Relaxed structures: SrY2Te4

Films of SrY2Te4 were cut with (010) or (110) faces. Each has the bulk's composition, and bare surfaces. Indices refer to the conventional cell of the ordered crystal (Cmcm). The in-plane lattice was held at the bulk's, and all atoms relaxed.

SrY2Te4 (Cmcm), relaxed in PBEsol (VASP):
{"group": "Cmcm", "cell": {"a": 4.361, "b": 14.208, "c": 14.996}, "sites": [["Sr", "4c", 0, 0.1119, 0.75], ["Te", "4a", 0, 0, 0], ["Te", "4c", 0, 0.4442, 0.75], ["Te", "8f", 0, 0.2728, 0.1179], ["Y", "8f", 0, 0.365, 0.567]]}

The (010) surface of SrY2Te4 (Cmcm), 14.2 Å film, relaxed in HSE06 (VASP):
28
Lattice="15.1648 0 0 0 4.4068 0 0 0 26.5637" pbc="T T F"
Te 9.064 0 6.287
Te 13.684 0 6.287
Sr 11.374 2.203 7.463
Y 0.722 0 7.979
Y 6.861 0 7.979
Te 3.791 0 8.286
Te 0.253 2.203 9.936
Te 7.33 2.203 9.936
Te 11.374 0 10.222
Sr 3.791 2.203 10.877
Y 8.808 0 11.723
Y 13.939 0 11.723
Te 1.777 0 12.848
Te 5.805 0 12.848
Te 9.359 2.203 13.716
Te 13.388 2.203 13.716
Y 1.226 2.203 14.841
Y 6.356 2.203 14.841
Sr 11.374 0 15.686
Te 3.791 2.203 16.341
Te 7.835 0 16.628
Te 14.912 0 16.628
Te 11.374 2.203 18.278
Y 8.304 2.203 18.584
Y 14.443 2.203 18.584
Sr 3.791 0 19.1
Te 1.481 2.203 20.276
Te 6.101 2.203 20.276

The (010) surface of SrY2Te4 (Cmcm), 14.2 Å film, relaxed in PBEsol (VASP):
28
Lattice="14.9964 0 0 0 4.3612 0 0 0 26.5637" pbc="T T F"
Te 8.963 0 6.364
Te 13.531 0 6.364
Sr 11.247 2.181 7.599
Y 0.723 0 8.111
Y 6.775 0 8.111
Te 3.749 0 8.327
Te 0.203 2.181 10.022
Te 7.295 2.181 10.022
Te 11.247 0 10.252
Sr 3.749 2.181 10.926
Y 8.714 0 11.777
Y 13.781 0 11.777
Te 1.794 0 12.81
Te 5.704 0 12.81
Te 9.292 2.181 13.754
Te 13.203 2.181 13.754
Y 1.216 2.181 14.787
Y 6.282 2.181 14.787
Sr 11.247 0 15.637
Te 3.749 2.181 16.312
Te 7.702 0 16.542
Te 14.793 0 16.542
Te 11.247 2.181 18.237
Y 8.221 2.181 18.453
Y 14.274 2.181 18.453
Sr 3.749 0 18.964
Te 1.465 2.181 20.2
Te 6.033 2.181 20.2

The (010) surface of SrY2Te4 (Cmcm), 14.2 Å film, relaxed in r2SCAN (VASP):
28
Lattice="15.2083 0 0 0 4.4205 0 0 0 26.5637" pbc="T T F"
Te 9.083 0 6.264
Te 13.73 0 6.264
Sr 11.406 2.21 7.435
Y 0.721 0 7.979
Y 6.883 0 7.979
Te 3.802 0 8.272
Te 0.223 2.21 9.927
Te 7.381 2.21 9.927
Te 11.406 0 10.202
Sr 3.802 2.21 10.87
Y 8.845 0 11.725
Y 13.967 0 11.725
Te 1.789 0 12.842
Te 5.815 0 12.842
Te 9.393 2.21 13.722
Te 13.419 2.21 13.722
Y 1.241 2.21 14.838
Y 6.363 2.21 14.838
Sr 11.406 0 15.693
Te 3.802 2.21 16.362
Te 7.828 0 16.637
Te 14.985 0 16.637
Te 11.406 2.21 18.291
Y 8.325 2.21 18.585
Y 14.487 2.21 18.585
Sr 3.802 0 19.128
Te 1.478 2.21 20.299
Te 6.126 2.21 20.299

The (110) surface of SrY2Te4 (Cmcm), 8.3 Å film, relaxed in HSE06 (VASP):
28
Lattice="15.1648 0 0 0 7.5453 0 0 0 20.8741" pbc="T T F"
Te 11.374 7.274 6.116
Te 1.351 5.206 6.85
Te 6.231 5.206 6.85
Y 8.802 6.497 7.326
Y 13.945 6.497 7.326
Sr 3.791 6.896 8.319
Sr 11.374 2.306 8.547
Te 8.141 1.443 8.56
Te 14.606 1.443 8.56
Te 3.791 2.594 9.236
Y 1.024 3.846 9.526
Y 6.558 3.846 9.526
Te 9.448 5.03 9.778
Te 13.299 5.03 9.778
Te 1.866 6.413 11.096
Te 5.716 6.413 11.096
Y 8.607 0.052 11.348
Y 14.141 0.052 11.348
Te 11.374 1.303 11.638
Sr 3.791 1.591 12.327
Te 0.558 2.454 12.315
Te 7.024 2.454 12.315
Sr 11.374 4.546 12.555
Y 1.22 4.946 13.548
Y 6.362 4.946 13.548
Te 8.933 6.237 14.024
Te 13.814 6.237 14.024
Te 3.791 4.169 14.758

The (110) surface of SrY2Te4 (Cmcm), 8.3 Å film, relaxed in PBEsol (VASP):
28
Lattice="14.9964 0 0 0 7.4313 0 0 0 20.8741" pbc="T T F"
Te 11.247 7.165 6.145
Te 1.364 5.093 6.883
Te 6.134 5.093 6.883
Y 8.697 6.379 7.345
Y 13.798 6.379 7.345
Sr 3.749 6.79 8.343
Sr 11.247 2.259 8.54
Te 8.014 1.419 8.559
Te 14.481 1.419 8.559
Te 3.749 2.551 9.254
Y 1.023 3.8 9.564
Y 6.475 3.8 9.564
Te 9.364 4.93 9.775
Te 13.131 4.93 9.775
Te 1.866 6.339 11.099
Te 5.632 6.339 11.099
Y 8.521 0.039 11.31
Y 13.974 0.039 11.31
Te 11.247 1.288 11.621
Sr 3.749 1.579 12.334
Te 0.516 2.419 12.315
Te 6.982 2.419 12.315
Sr 11.247 4.48 12.531
Y 1.198 4.891 13.53
Y 6.3 4.891 13.53
Te 8.862 6.177 13.991
Te 13.633 6.177 13.991
Te 3.749 4.105 14.729

The (110) surface of SrY2Te4 (Cmcm), 8.3 Å film, relaxed in r2SCAN (VASP):
28
Lattice="15.2083 0 0 0 7.5728 0 0 0 20.8741" pbc="T T F"
Te 11.406 7.278 6.095
Te 1.362 5.223 6.841
Te 6.242 5.223 6.841
Y 8.823 6.522 7.309
Y 13.989 6.522 7.309
Sr 3.802 6.919 8.32
Te 8.161 1.453 8.541
Te 14.651 1.453 8.541
Sr 11.406 2.34 8.525
Te 3.802 2.587 9.249
Y 1.03 3.855 9.525
Y 6.574 3.855 9.525
Te 9.47 5.057 9.77
Te 13.342 5.057 9.77
Te 1.866 6.428 11.104
Te 5.738 6.428 11.104
Y 8.634 0.057 11.349
Y 14.178 0.057 11.349
Te 11.406 1.325 11.625
Sr 3.802 1.572 12.349
Te 0.557 2.459 12.334
Te 7.047 2.459 12.334
Sr 11.406 4.565 12.554
Y 1.219 4.962 13.566
Y 6.385 4.962 13.566
Te 8.966 6.262 14.033
Te 13.846 6.262 14.033
Te 3.802 4.206 14.779
